Magnetic moments of Sc2Ni2Al (P4/mbm)

The starting structure is that of Sc2Ni2In (P4/mbm), with In replaced by Al.

Method
VASP relaxed the atoms and the lattice in PBE, with PBE PAW potentials (Al, Sc_sv, Ni_pv), a 520 eV cutoff, Gaussian smearing of 0.1 eV and 4×4×8 k-points along the computed cell's own vectors. The spins are collinear and spin–orbit coupling is left out, so no moment has an orbital part. An atom's moment is the part within a sphere round it, so the atoms' moments needn't add up to the cell's.

Computing times, on virtual CPUs of a shared Intel Xeon server
Method | k-points | Work | Runs | Total CPU time
PBE (VASP) | 4×4×8 | 1 cell of 10 atoms, relaxed | 9 | 5.6 h
A total includes any relaxation, mostly from another method's geometry, and further runs for band edges, spin states, other properties or references, whose cells and meshes can differ.

The PBE formation energy is against the pure elements, each relaxed by the same method, and has no fitted corrections. In a test on known compounds, such values lay typically 0.05 eV per atom from measured enthalpies, and over 0.18 in one case of ten. It doesn't show whether the crystal is stable against other compounds.

Results
Property | Method and value
Net spin moment of the 10-atom cell | PBE gives 0.00 μB
Formation energy | PBE gives −0.548 eV/atom
Volume | PBE gives 16.17 Å³ per atom

In PBE the state given has no atom with a moment of 0.1 μB or more, and no gap or one of under 0.1 eV. Its spins started with sizes of 1.5 μB on Ni. The crystal was first relaxed from a start with parallel spins, and two other patterns of signs were then tried at that geometry. Both ended with much the same moments as the first. An order that wasn't tried may lie lower. The relaxation kept the symmetry of the atoms and their starting spins. Any distortions of under 0.02 Å were then averaged out.

Structure
The crystal is tetragonal (P4/mbm). Its 10-atom cell in JSON:
{"lattice_angstrom": [[6.9438, 0.0, 0.0], [0.0, 6.9438, 0.0], [0.0, 0.0, 3.3531]], "species": ["Al", "Al", "Sc", "Sc", "Sc", "Sc", "Ni", "Ni", "Ni", "Ni"], "fractional": [[0.0, 0.0, 0.0], [0.5, 0.5, 0.0], [0.1731, 0.6731, 0.5], [0.3269, 0.1731, 0.5], [0.6731, 0.8269, 0.5], [0.8269, 0.3269, 0.5], [0.372, 0.872, 0.0], [0.128, 0.372, 0.0], [0.872, 0.628, 0.0], [0.628, 0.128, 0.0]]}

Spin moments in μB, in the same order of atoms:
PBE: 0.00 0.00 0.00 0.00 0.00 0.00 0.00 0.00 0.00 0.00